Tetragonal Ta2MoPd9 from first principles

Ta2MoPd9 was built from Ta2CrPd9 (P4/mmm) by replacing Cr by Mo.

Method
r2SCAN: meta-GGA DFT (VASP), gave the structure
PBEsol: plane-wave DFT (VASP), relaxed for itself
SevenNet-l3i5: machine-learned potential, relaxed for itself

Computing times, on virtual CPUs of a shared Intel Xeon server
Method | k-points | One run
r2SCAN (VASP) | 8×8×3 | not given
r2SCAN (GPAW) | 8×8×3 | 12 min on 8 CPUs
PBEsol (VASP) | 8×8×3 | not given
MVS (VASP) | 8×8×3 | not given
SevenNet-l3i5 | n/a | under 1 s on 1 CPU
PBEsol+DMFT (w2dynamics) | 10×10×4 | not given
One run is the wall time to compute the 12-atom cell from scratch, at fixed geometry with those k-points, plus any analysis of its bands, orbitals and charges, which differs between methods. DMFT's k-points and times are for primitive cells, which can have fewer atoms, and one run covers its bands and all the iterations of its loop.

r2SCAN tends to overstate a metal's moments. The density of states is a broadened average over interpolated bands, and can be 20% or more from the value at the Fermi level itself. The spins were started parallel, and another order may lie lower.

Properties
Property | Method and value
Formation energy (eV/atom) | r2SCAN gives −0.237, PBEsol gives −0.238, SevenNet-l3i5 gives −0.278
Spin moment per atom (μB) | r2SCAN gives 0.35, PBEsol gives 0.32
Volume per atom (Å³) | r2SCAN gives 15.42, PBEsol gives 14.99, SevenNet-l3i5 gives 15.59
Bulk modulus (GPa) | SevenNet-l3i5 gives 187
Density of states within 0.4 eV of E_F (states/eV per atom) | r2SCAN gives 0.64, PBEsol gives 0.88

It has no band gap in r2SCAN, and the states at the Fermi level are mainly Pd d and Ta d. Dynamical mean-field theory (PBEsol+DMFT in w2dynamics; U = 3.2 eV and J = 0.53 eV on Mo d; U = 5.1 eV and J = 0.7 eV on Pd d) describes the paramagnet at 600 K. Such results depend on U and J. The paramagnet is a bad metal, in which d electrons of Mo scatter too strongly to form quasiparticles, so it has no mass enhancement. It has unscreened d moments of up to 3.3 μB.

Stability
At 0 K, SevenNet-l3i5 finds it unstable, with imaginary vibration at the zone centre (down to 44i cm⁻¹).

Structure
The crystal is tetragonal (P4/mmm). Its primitive cell in fractional coordinates:
a, b, c = 3.952, 3.952, 11.85 Å; α, β, γ = 90°, 90°, 90°
Mo 0 0 0
Pd 0.5 0.5 0
Pd 0 0.5 0.5
Pd 0.5 0 0.5
Pd 0.5 0.5 0.3382
Pd 0.5 0.5 0.6618
Pd 0 0.5 0.1744
Pd 0 0.5 0.8256
Pd 0.5 0 0.1744
Pd 0.5 0 0.8256
Ta 0 0 0.3281
Ta 0 0 0.6719